Relaxed structures: RuCuAl4

Films of RuCuAl4 with (11-20) faces were cut to different thicknesses. Each has the bulk's composition, and bare surfaces. Indices refer to the conventional cell of the ordered crystal (R-3m). On the cubic axes of the simpler crystal in which Cu and Ru aren't told apart, (11-20) is of the type {110}. The in-plane lattice was held at the bulk's, and all atoms relaxed.

The (11-20) surface of RuCuAl4 (R-3m), 4.1 Å film, relaxed in PBEsol (GPAW):
12
Lattice="7.1637 0.0008 0 -2.3284 6.6785 0 0 0 15.0397" pbc="T T F"
Cu 0 0 6.5
Al 0.02 2.489 6.51
Ru 2.418 3.34 6.455
Al 4.815 4.191 6.51
Al 2.282 0.876 6.764
Al 2.553 5.804 6.764
Al 3.717 2.465 8.275
Al 1.118 4.215 8.275
Al 5.979 0.851 8.53
Cu -1.164 3.339 8.54
Al -1.144 5.828 8.53
Ru 3.582 0 8.585

The (11-20) surface of RuCuAl4 (R-3m), 6.1 Å film, relaxed in PBEsol (GPAW):
18
Lattice="7.1637 0.0008 0 -2.3284 6.6785 0 0 0 17.0794" pbc="T T F"
Ru 2.418 3.34 6.412
Cu 0 0 6.544
Al 2.337 0.902 6.649
Al 0.071 2.503 6.581
Al 4.764 4.177 6.581
Al 2.499 5.778 6.649
Ru 3.582 0 8.54
Al 5.941 0.872 8.54
Al 3.484 2.57 8.54
Cu -1.164 3.339 8.54
Al 1.351 4.11 8.54
Al -1.106 5.807 8.54
Al 2.337 0.902 10.431
Al 2.499 5.778 10.431
Cu 0 0 10.535
Al 0.071 2.503 10.499
Al 4.764 4.177 10.499
Ru 2.418 3.34 10.668

The (11-20) surface of RuCuAl4 (R-3m), 8.2 Å film, relaxed in PBEsol (GPAW):
24
Lattice="7.1637 0.0008 0 -2.3284 6.6785 0 0 0 19.1191" pbc="T T F"
Ru 2.418 3.34 6.441
Cu 0 0 6.538
Al 2.308 0.911 6.594
Al 0.066 2.508 6.609
Al 4.769 4.171 6.609
Al 2.527 5.768 6.594
Ru 3.582 0 8.434
Al 3.499 2.533 8.535
Al 1.336 4.147 8.535
Al 5.941 0.848 8.557
Cu -1.164 3.339 8.566
Al -1.106 5.832 8.557
Cu 0 0 10.553
Al 2.501 0.807 10.584
Al 0.059 2.492 10.562
Al 4.777 4.187 10.562
Al 2.335 5.872 10.584
Ru 2.418 3.34 10.685
Al 5.933 0.832 12.51
Al 3.692 2.429 12.525
Al 1.144 4.25 12.525
Al -1.098 5.847 12.51
Cu -1.164 3.339 12.582
Ru 3.582 0 12.678
